Orthorhombic Ba2SrPb3O9 from first principles

Ba2SrPb3O9 was built from Ba2SrTi3O9 (Cmmm; itself made from BaTiO3 by substitution) by replacing Ti by Pb.

Structure relaxed by PBEsol in the program VASP. Relaxed separately: the machine-learned potential MACE-MPA-0.

Computing times, on virtual CPUs of a shared server
Method | k-points | One run
PBEsol (VASP) | 6×6×8 | 2.4 min on 12 CPUs
r2SCAN (VASP) | 6×6×8 | 9.6 min on 12 CPUs
MACE-MPA-0 | n/a | under 1 s on 1 CPU
One run is the wall time to compute the 15-atom cell from scratch, at fixed geometry with those k-points, plus any analysis of its bands, orbitals and charges, which differs between methods.

A machine-learned potential finds that this structure, once disturbed, distorts and gains at least 38 meV per atom.

The crystal is orthorhombic (Cmmm). Its primitive cell in extended XYZ format, in Å:
15
Lattice="7.6369 5.7304 0 -9.5477 -0.0039 0 0 0 4.263" pbc="T T T"
O 0 0 2.132
O -1.893 0.967 0
O 0.933 1.91 0
O -3.633 1.97 2.132
O 3.818 2.865 0
O -2.844 3.816 0
O 1.722 3.757 2.132
O -0.018 4.759 0
O -4.774 -0.002 0
Pb 0 0 0
Pb -3.812 1.91 0
Pb 1.901 3.816 0
Sr -0.955 2.863 2.132
Ba 4.854 4.802 2.132
Ba -6.764 0.925 2.132

At 0 K, MACE-MPA-0 finds it unstable, with imaginary vibration at the zone centre (down to 128i cm⁻¹).

Property | Method and value
Formation energy (eV/atom) | PBEsol gives −1.761, MACE-MPA-0 gives −1.810
Volume per atom (Å³) | PBEsol gives 15.54, MACE-MPA-0 gives 16.22

It has no band gap in PBEsol, and the states at the Fermi level are mainly O p.